Relaxed structures: Hg2MoO4

Sheets with different numbers of (010) layers were taken from layered Hg2MoO4, stacked as in the bulk. Indices refer to the conventional cell of the ordered crystal (C2/c). Each sheet stands free in vacuum, and its atoms and in-plane lattice relaxed.

Hg2MoO4 (C2/c), relaxed in r2SCAN+rVV10 (VASP):
{"group": "C2/c", "cell": {"a": 8.716, "b": 11.577, "c": 4.896, "beta": 114.26}, "sites": [["Hg", "8f", 0.1404, 0.3918, 0.9825], ["Mo", "4e", 0, 0.1012, 0.25], ["O", "8f", 0.1339, 0.0488, 0.6436], ["O", "8f", 0.1432, 0.1949, 0.1984]]}

A sheet of Hg2MoO4 (C2/c), 1 layer, relaxed in r2SCAN+rVV10 (VASP):
14
Lattice="8.011 0.1528 0 -0.6656 4.8301 0 0 0 17.532" pbc="T T F"
O 6.835 0.435 6.499
O 0.844 2.133 6.499
Hg 4.773 3.507 7.42
Hg 2.239 3.891 7.42
Mo -0.166 1.208 7.564
O 6.584 2.634 8.207
O 0.429 4.764 8.207
O 6.916 0.219 9.326
O 0.762 2.349 9.326
Mo -0.499 3.623 9.968
Hg 5.106 1.092 10.112
Hg 2.572 1.476 10.112
O 6.502 2.85 11.033
O 0.511 4.548 11.033

A sheet of Hg2MoO4 (C2/c), 2 layers, relaxed in r2SCAN+rVV10 (VASP):
28
Lattice="8.021 0.0364 0 -0.7377 4.8279 0 0 0 23.3825" pbc="T T F"
O 6.832 0.314 6.488
O 0.82 2.136 6.488
Mo -0.184 1.207 7.548
Hg 4.71 3.347 7.458
Hg 2.204 3.931 7.458
O 6.561 2.512 8.193
O 0.353 4.767 8.193
O 6.928 0.079 9.32
O 0.725 2.371 9.32
Mo -0.553 3.621 9.935
Hg 5.041 0.831 10.055
Hg 2.611 1.62 10.055
O 6.476 2.71 11.023
O 0.439 4.568 11.023
O 2.465 2.692 12.359
O 4.449 4.586 12.359
Hg 1.031 0.813 13.328
Hg 6.622 1.638 13.328
Mo 3.457 3.639 13.447
O 2.917 0.061 14.063
O 4.735 2.389 14.063
O 2.551 2.493 15.189
O 4.364 4.785 15.189
Mo 3.826 1.225 15.835
Hg 0.7 3.329 15.925
Hg 6.215 3.949 15.925
O 2.822 0.296 16.894
O 4.83 2.154 16.894
